Crystal record: V3Cr6Co3C2 (Imm2)

The starting structure is that of Ta6V3Co3C2 (Imm2), with Ta replaced by Cr.

Method
VASP relaxed the atoms and the lattice in PBE, with PBE PAW potentials (C, V_pv, Cr_pv, Co), a 520 eV cutoff, Gaussian smearing of 0.1 eV and 5×5×5 k-points along the computed cell's own vectors. The spins are collinear and spin–orbit coupling is left out, so no moment has an orbital part. An atom's moment is the part within a sphere round it, so the atoms' moments needn't add up to the cell's.

Computing times, on virtual CPUs of a shared Intel Xeon server
Method | k-points | Work | Runs | Total CPU time
PBE (VASP) | 5×5×5 | 1 cell of 28 atoms, relaxed | 3 | 12 h
A total includes any relaxation, mostly from another method's geometry, and further runs for band edges, spin states, other properties or references, whose cells and meshes can differ.

The PBE formation energy is against the pure elements, each relaxed by the same method, and has no fitted corrections. In a test on known compounds, such values lay typically 0.05 eV per atom from measured enthalpies, and over 0.18 in one case of ten. It doesn't show whether the crystal is stable against other compounds.

Structure
The crystal is orthorhombic (Imm2). Its 28-atom cell in extended XYZ format, in Å:
28
Lattice="-3.794 3.7586 5.3583 3.794 -3.7586 5.3583 3.794 3.7586 -5.3583" pbc="T T T"
C 0 1.859 5.359
C 3.794 1.9 0.001
C 5.678 0 2.658
C 1.91 0 2.658
V 0 1.871 0.079
V 0 5.647 0.079
V 1.813 3.759 2.712
V -1.813 3.759 2.712
V 3.794 2.411 3.064
V 0 1.348 8.423
Cr 0 0 6.092
Cr 0 0 2.083
Cr 2.403 5.12 -1.36
Cr 1.391 -1.362 3.998
Cr 2.403 2.397 -1.36
Cr 1.391 1.362 3.998
Cr 0 3.759 4.805
Cr 3.794 0 3.349
Cr 1.425 2.387 6.651
Cr 2.369 1.372 1.293
Cr 5.219 1.372 1.293
Cr -1.425 2.387 6.651
Co -2.52 3.759 4.892
Co 2.52 3.759 4.892
Co 0 5.022 2.253
Co 0 2.495 2.252
Co 2.475 0 5.782
Co 1.32 3.759 0.424

Spin moments in μB, in the same order of atoms:
PBE: 0.00 0.00 0.00 0.00 0.00 0.00 0.00 0.00 0.00 0.00 0.00 −0.01 0.00 0.00 0.00 0.00 0.00 0.00 0.00 0.00 0.00 0.00 0.00 0.00 0.00 0.00 0.00 0.00

Results
Net spin moment of the 28-atom cell: PBE gives 0.02 μB
Formation energy: PBE gives −0.005 eV/atom
Volume: PBE gives 10.92 Å³ per atom

In PBE the state given has no atom with a moment of 0.1 μB or more, and no gap or one of under 0.1 eV. Its spins started with sizes of 2.5 μB on V, 3 μB on Cr and 2.5 μB on Co. The crystal was relaxed from a start with parallel spins. No antiparallel start was tried, and one might keep its moments. The relaxation kept the symmetry of the atoms and their starting spins. Any distortions of under 0.02 Å were then averaged out.